Magnetic moments of RbNdCoSe3 (Cmcm)

The starting structure is that of CsGdZnSe3 (Cmcm), with Gd replaced by Nd, Zn replaced by Co, and Cs replaced by Rb.

VASP relaxed the atoms and the lattice in PBE, with PBE PAW potentials (Co, Se, Rb_sv, Nd_3), a 520 eV cutoff, Gaussian smearing of 0.05 eV and 3×3×2 k-points along the computed cell's own vectors. The spins are collinear and spin–orbit coupling is left out, so no moment has an orbital part. An atom's moment is the part within a sphere round it, so the atoms' moments needn't add up to the cell's. In a test, such moments on V to Ni lay typically 0.2 to 0.4 μB from measured ordered moments. In a test, a search of spin orders like the one below ended with antiparallel spins for three in four known antiferromagnets, and with parallel ones for seven in eight ferromagnets.

Computing times, on virtual CPUs of a shared Intel Xeon server
Method | k-points | Work | Runs | Total CPU time
PBE (VASP) | 3×3×2 | 1 cell of 24 atoms, relaxed | 10 | 12 h
A total includes any relaxation, mostly from another method's geometry, and further runs for band edges, spin states, other properties or references, whose cells and meshes can differ.

The 4f electrons of Nd are frozen in the core, as in Nd³⁺, so no computed moment includes theirs. By Hund's rules the free ion has 3.27 μB, from spin and orbit together, and a crystal's field can lower that. The PBE formation energy is against the pure elements, each relaxed by the same method. It includes the fitted corrections of Wang et al. (2021) that the Materials Project uses: −0.472 eV for each Se. In a test on known compounds, such values lay typically 0.05 eV per atom from measured enthalpies, and over 0.18 in one case of ten. It doesn't show whether the crystal is stable against other compounds.

Net spin moment of the 24-atom cell, without the 4f electrons of Nd: PBE gives 0.00 μB
Formation energy: PBE gives −1.389 eV/atom
Volume: PBE gives 30.59 Å³ per atom

In PBE the state given has antiparallel spins that cancel, and a gap at the computed k-points. Its spins started with sizes of 4 μB on Co. The cell was doubled to hold this order. The crystal was first relaxed from a start with parallel spins, and two other patterns of signs were then tried at that geometry. The lower lay 21 meV per atom of Co below the first state, so it was relaxed in its turn and is the one given. The first had parallel spins, with a net moment of 12.00 μB for this cell. An order that wasn't tried may lie lower. The relaxation kept the symmetry of the atoms and their starting spins. Any distortions of under 0.02 Å were then averaged out.

The crystal is orthorhombic (Cmcm). Its 24-atom cell in extended XYZ format, in Å:
24
Lattice="2.101 -7.7707 0 8.4039 0 0 0 0 11.2415" pbc="T T T"
Co 6.303 -0.436 2.81
Co 8.404 -7.335 8.431
Co 2.101 -0.436 2.81
Co 4.202 -7.335 8.431
Se 6.303 -1.875 0.876
Se 8.404 -5.895 6.497
Se 8.404 -5.895 10.365
Se 6.303 -1.875 4.744
Se 6.303 -6.833 2.81
Se 8.404 -0.938 8.431
Se 2.101 -1.875 0.876
Se 4.202 -5.895 6.497
Se 4.202 -5.895 10.365
Se 2.101 -1.875 4.744
Se 2.101 -6.833 2.81
Se 4.202 -0.938 8.431
Rb 8.404 -3.96 2.81
Rb 6.303 -3.81 8.431
Rb 4.202 -3.96 2.81
Rb 2.101 -3.81 8.431
Nd 0 0 0
Nd 0 0 5.621
Nd 4.202 0 0
Nd 4.202 0 5.621

Spin moments in μB, without the 4f electrons of Nd, in the same order of atoms:
PBE: 2.10 −2.10 −2.10 2.10 0.10 −0.10 −0.10 0.10 0.00 0.00 −0.10 0.10 0.10 −0.10 0.00 0.00 0.00 0.00 0.00 0.00 0.00 0.00 0.00 0.00